Sn3Se2O4 (C2)

This crystal was modelled from SiO2 (P6222) by replacing 33.3% of the O by Se in an ordered pattern, then replacing Si by Sn.

Our DFT code relaxed the cell in PBE, with our DFT code's soft PAW datasets, plane waves to 420 eV, Gaussian smearing of 0.02 eV. That geometry also served for the hybrid HSE06@PBE (GPAW) and SCAN (VASP). A copy was also relaxed with the machine-learned potential MACE-MPA-0.

Computing times, on virtual CPUs of a shared Intel Xeon (Granite Rapids) server
Method | k-points | One run
PBE (our DFT code) | 5×5×4 | 1.9 min on 1 CPU
SCAN (VASP) | 5×5×4 | not given
HSE06@PBE (GPAW) | 3×3×2 | not given
MACE-MPA-0 | n/a | under 1 s on 1 CPU
One run is the wall time to compute the 9-atom cell from scratch, at fixed geometry with those k-points, plus any analysis of its bands, orbitals and charges, which differs between methods.

A machine-learned potential finds that this structure, once disturbed, distorts and gains at least 38 meV per atom. In PBE, the valence edge lies off the points of symmetry and was only roughly located, which at times puts the hole mass 10% or more off.

The crystal is monoclinic (C2). Its primitive cell in POSCAR format:
Sn3Se2O4
1.0
3.5655 5.5908 0.0298
-6.6246 -0.2924 0.0298
-0.0291 0.0505 6.4511
Se O Sn
2 4 3
Direct
0.7069 0.8177 0.3879
0.1823 0.2931 0.9454
0.8669 0.6049 0.7576
0.6901 0.3099 0.1667
0.3951 0.1331 0.5757
0.1697 0.8303 0.1667
0.5272 0.4728 0.6667
0.4711 0.0092 0.333
0.9908 0.5289 0.0004

At 0 K, MACE-MPA-0 finds it unstable, with imaginary vibration at the zone centre (down to 45i cm⁻¹).

Property | Method and value
Band gap (eV) | PBE gives 0.73, HSE06@PBE gives 1.65, SCAN gives 1.08
Formation energy (eV/atom) | PBE gives −0.904, MACE-MPA-0 gives −1.012
Volume per atom (Å³) | PBE gives 25.80, MACE-MPA-0 gives 24.87
Harmonic-mean electron mass (m_e) | PBE gives 0.278
Harmonic-mean hole mass (m_e) | PBE gives 2.26

In PBE the gap is indirect; the valence edge is mainly Se p; the conduction edge is mainly Sn s and Se p. Local-orbital WC in the program SIESTA has no result, as its relaxation didn't settle in 14 steps.